Relaxed structures: In5NP3As

In In5NP3As, every In atom was replaced by Al or Ga. Each began in the structure of In5NP3As, and the atoms and the lattice relaxed within its symmetry.

Al5NP3As (Imm2), relaxed in r2SCAN+D3(BJ):
{"group": "Imm2", "cell": {"a": 3.749, "b": 3.75, "c": 25.831}, "sites": [["Al", "2a", 0, 0, 0.1972], ["Al", "2a", 0, 0, 0.4201], ["Al", "2a", 0, 0, 0.5887], ["Al", "2a", 0, 0, 0.8127], ["Al", "2a", 0, 0, 0.9813], ["As", "2b", 0, 0.5, 0.7549], ["N", "2b", 0, 0.5, 0.9507], ["P", "2b", 0, 0.5, 0.143], ["P", "2b", 0, 0.5, 0.3664], ["P", "2b", 0, 0.5, 0.535]]}

Ga5NP3As (Imm2), relaxed in r2SCAN+D3(BJ):
{"group": "Imm2", "cell": {"a": 3.751, "b": 3.751, "c": 26.143}, "sites": [["As", "2a", 0, 0, 0.7464], ["Ga", "2b", 0, 0.5, 0.0136], ["Ga", "2b", 0, 0.5, 0.1897], ["Ga", "2b", 0, 0.5, 0.4087], ["Ga", "2b", 0, 0.5, 0.5849], ["Ga", "2b", 0, 0.5, 0.803], ["N", "2a", 0, 0, 0.5493], ["P", "2a", 0, 0, 0.1374], ["P", "2a", 0, 0, 0.3558], ["P", "2a", 0, 0, 0.9611]]}
